Relaxed structures: Y2CrAgC

In Y2CrAgC, one Y atom in 12 was replaced by Zr or Lu. All runs used one cell of 30 atoms, in which the atoms and the lattice relaxed.

Zr substituting for Y in Y2CrAgC (P4/mmm), 1 in 12, spin-polarized, relaxed in r2SCAN:
{"group": "Fmmm", "cell": {"a": 9.935, "b": 10.014, "c": 23.339}, "sites": [["Ag", "8c", 0, 0.25, 0.25], ["Ag", "16m", 0, 0.2391, 0.4194], ["C", "8g", 0.2403, 0, 0.5], ["C", "16n", 0.2494, 0, 0.3336], ["Cr", "8d", 0.25, 0, 0.25], ["Cr", "16n", 0.2402, 0, 0.4169], ["Y", "4a", 0, 0, 0], ["Y", "8e", 0.25, 0.25, 0], ["Y", "8i", 0, 0, 0.1644], ["Y", "8i", 0, 0, 0.3319], ["Y", "16j", 0.25, 0.25, 0.1668], ["Zr", "4b", 0, 0, 0.5]]}

Zr substituting for Y in Y2CrAgC (P4/mmm), 1 in 12, spin-polarized, relaxed in PBEsol:
{"group": "Fmmm", "cell": {"a": 9.778, "b": 9.866, "c": 22.958}, "sites": [["Ag", "8c", 0, 0.25, 0.25], ["Ag", "16m", 0, 0.2373, 0.419], ["C", "8g", 0.2413, 0, 0.5], ["C", "16n", 0.2499, 0, 0.3336], ["Cr", "8d", 0.25, 0, 0.25], ["Cr", "16n", 0.2379, 0, 0.417], ["Y", "4a", 0, 0, 0], ["Y", "8e", 0.25, 0.25, 0], ["Y", "8i", 0, 0, 0.1635], ["Y", "8i", 0, 0, 0.3314], ["Y", "16j", 0.25, 0.25, 0.1666], ["Zr", "4b", 0, 0, 0.5]]}

Zr substituting for Y in Y2CrAgC (P4/mmm), 1 in 12, spin-polarized, relaxed in r2SCAN+rVV10:
{"group": "Fmmm", "cell": {"a": 9.897, "b": 9.975, "c": 23.277}, "sites": [["Ag", "8c", 0, 0.25, 0.25], ["Ag", "16m", 0, 0.2389, 0.4193], ["C", "8g", 0.2404, 0, 0.5], ["C", "16n", 0.2495, 0, 0.3336], ["Cr", "8d", 0.25, 0, 0.25], ["Cr", "16n", 0.2402, 0, 0.4168], ["Y", "4a", 0, 0, 0], ["Y", "8e", 0.25, 0.25, 0], ["Y", "8i", 0, 0, 0.1641], ["Y", "8i", 0, 0, 0.3317], ["Y", "16j", 0.25, 0.25, 0.1668], ["Zr", "4b", 0, 0, 0.5]]}

Lu substituting for Y in Y2CrAgC (P4/mmm), 1 in 12, spin-polarized, relaxed in r2SCAN:
{"group": "Fmmm", "cell": {"a": 10.002, "b": 10.035, "c": 23.326}, "sites": [["Ag", "8c", 0, 0.25, 0.25], ["Ag", "16m", 0, 0.2455, 0.4177], ["C", "8g", 0.2462, 0, 0.5], ["C", "16n", 0.2498, 0, 0.3334], ["Cr", "8d", 0.25, 0, 0.25], ["Cr", "16n", 0.2461, 0, 0.4168], ["Lu", "4b", 0, 0, 0.5], ["Y", "4a", 0, 0, 0], ["Y", "8e", 0.25, 0.25, 0], ["Y", "8i", 0, 0, 0.1655], ["Y", "8i", 0, 0, 0.333], ["Y", "16j", 0.25, 0.25, 0.1666]]}

Lu substituting for Y in Y2CrAgC (P4/mmm), 1 in 12, spin-polarized, relaxed in PBEsol:
{"group": "Fmmm", "cell": {"a": 9.85, "b": 9.879, "c": 22.975}, "sites": [["Ag", "8c", 0, 0.25, 0.25], ["Ag", "16m", 0, 0.2451, 0.4176], ["C", "8g", 0.2464, 0, 0.5], ["C", "16n", 0.25, 0, 0.3334], ["Cr", "8d", 0.25, 0, 0.25], ["Cr", "16n", 0.2461, 0, 0.4168], ["Lu", "4b", 0, 0, 0.5], ["Y", "4a", 0, 0, 0], ["Y", "8e", 0.25, 0.25, 0], ["Y", "8i", 0, 0, 0.1654], ["Y", "8i", 0, 0, 0.3329], ["Y", "16j", 0.25, 0.25, 0.1666]]}

Lu substituting for Y in Y2CrAgC (P4/mmm), 1 in 12, spin-polarized, relaxed in r2SCAN+rVV10:
{"group": "Fmmm", "cell": {"a": 9.959, "b": 9.992, "c": 23.263}, "sites": [["Ag", "8c", 0, 0.25, 0.25], ["Ag", "16m", 0, 0.2453, 0.4177], ["C", "8g", 0.2462, 0, 0.5], ["C", "16n", 0.2499, 0, 0.3334], ["Cr", "8d", 0.25, 0, 0.25], ["Cr", "16n", 0.246, 0, 0.4168], ["Lu", "4b", 0, 0, 0.5], ["Y", "4a", 0, 0, 0], ["Y", "8e", 0.25, 0.25, 0], ["Y", "8i", 0, 0, 0.1654], ["Y", "8i", 0, 0, 0.333], ["Y", "16j", 0.25, 0.25, 0.1666]]}
